Relaxed structures: BeHg4Te5

The outermost plane of Te on both faces of a (010) film of BeHg4Te5 was replaced by S or Se. The film has 40 atoms in its cell. They relaxed, at the in-plane lattice that an earlier step gave it.

A (010) film of BeHg4Te5, about 9 Å thick (on the ordered crystal's own axes), relaxed in PBEsol:
40
Lattice="13.4885 0.0003 0 -3.1088 10.5009 0 0 0 19.6816" pbc="T T F"
Te 12.016 0.615 6.166
Te -0.026 4.769 6.151
Te 1.148 9.309 6.246
Te 5.596 2.385 6.269
Te 7.718 6.632 6.572
Hg -0.608 7.313 7.05
Hg 11.417 3.15 7.084
Hg 5.551 5.018 7.139
Hg 7.092 9.257 7.109
Be 3.954 0.954 7.226
Hg 1.434 4.154 8.428
Hg 2.727 8.601 8.412
Hg 13.412 0.013 8.492
Hg 7.289 2.161 8.482
Be 8.828 6.302 8.683
Te 3.566 5.931 8.832
Te 10.814 7.751 8.843
Te 2.347 1.489 8.895
Te 9.468 3.934 8.851
Te 5.097 10.024 8.852
Te 11.865 0.681 10.849
Te 5.624 2.5 10.838
Te -0.093 4.774 10.83
Te 7.537 6.74 10.787
Te 1.17 9.184 10.831
Be 3.638 1.051 10.999
Hg 5.113 5.263 11.19
Hg -1.01 7.411 11.2
Hg 11.026 3.35 11.269
Hg 6.623 9.404 11.254
Be 9.144 6.205 12.456
Hg -2.748 10.268 12.542
Hg 7.691 2.063 12.632
Hg 1.902 4.007 12.573
Hg 3.118 8.4 12.598
Te 2.528 1.381 13.109
Te 9.447 4.059 13.435
Te 10.786 7.636 13.413
Te 3.717 5.865 13.516
Te 5.164 10.019 13.531

A (010) film of BeHg4Te5, about 9 Å thick (on the ordered crystal's own axes), with S for the outermost Te, relaxed in PBEsol:
40
Lattice="13.4885 0.0003 0 -3.1088 10.5009 0 0 0 20.3812" pbc="T T F"
S 11.999 0.744 6.993
S -0.115 4.891 6.999
Te 7.628 6.6 6.957
S 1.094 9.366 7.038
S 5.499 2.186 7.053
Hg 7.295 9.338 7.418
Hg 11.619 3.169 7.548
Hg 5.568 4.702 7.468
Hg -0.406 7.349 7.531
Be 4.073 0.831 7.662
Hg 1.39 4.179 8.929
Hg 2.701 8.662 8.858
Hg 13.364 0.116 9.047
Hg 7.181 2.127 9.013
Te 3.55 5.941 8.976
Te 10.748 7.811 9.048
Te 9.42 3.914 9.107
Be 8.781 6.294 9.05
Te 5.11 10.032 9.055
Te 2.341 1.508 9.223
Te 7.531 6.759 11.158
Be 3.592 1.043 11.331
Te 5.558 2.56 11.333
Te -0.08 4.781 11.326
Hg 5.065 5.366 11.334
Te 1.121 9.165 11.274
Te 11.849 0.691 11.405
Hg -1.118 7.377 11.368
Hg 10.999 3.412 11.523
Hg 6.58 9.43 11.452
Be 9.263 6.082 12.719
Hg 3.32 8.42 12.834
Hg 7.892 2.099 12.85
Hg -2.73 9.952 12.913
Hg 2.105 4.088 12.963
S 9.393 4.116 13.343
S 10.689 7.437 13.328
Te 2.438 1.35 13.424
S 3.7 5.995 13.388
S 5.074 10.141 13.382

A (010) film of BeHg4Te5, about 9 Å thick (on the ordered crystal's own axes), with Se for the outermost Te, relaxed in PBEsol:
40
Lattice="13.4885 0.0003 0 -3.1088 10.5009 0 0 0 20.3812" pbc="T T F"
Se 12.026 0.689 6.794
Se -0.073 4.835 6.789
Se 1.132 9.359 6.846
Se 5.541 2.255 6.872
Te 7.666 6.609 6.927
Hg 7.211 9.299 7.421
Hg 11.528 3.158 7.506
Hg 5.57 4.832 7.46
Hg -0.471 7.342 7.462
Be 4.022 0.886 7.642
Hg 2.704 8.639 8.832
Hg 1.392 4.165 8.882
Hg 13.368 0.074 8.987
Hg 7.211 2.146 8.953
Te 3.552 5.935 9.046
Be 8.8 6.3 9.032
Te 9.434 3.924 9.146
Te 10.779 7.784 9.094
Te 5.106 10.031 9.103
Te 2.341 1.499 9.245
Te 7.531 6.75 11.136
Te 1.136 9.174 11.235
Te 11.851 0.684 11.335
Be 3.61 1.05 11.349
Te 5.589 2.534 11.287
Te -0.084 4.78 11.278
Hg 5.07 5.324 11.394
Hg -1.088 7.397 11.428
Hg 11.003 3.389 11.549
Hg 6.582 9.415 11.5
Be 9.212 6.136 12.74
Hg 7.828 2.092 12.919
Hg 3.229 8.409 12.875
Hg -2.729 10.082 12.921
Hg 2.021 4.049 12.96
Te 2.476 1.358 13.454
Se 9.431 4.109 13.535
Se 10.731 7.506 13.51
Se 3.727 5.94 13.587
Se 5.117 10.085 13.593
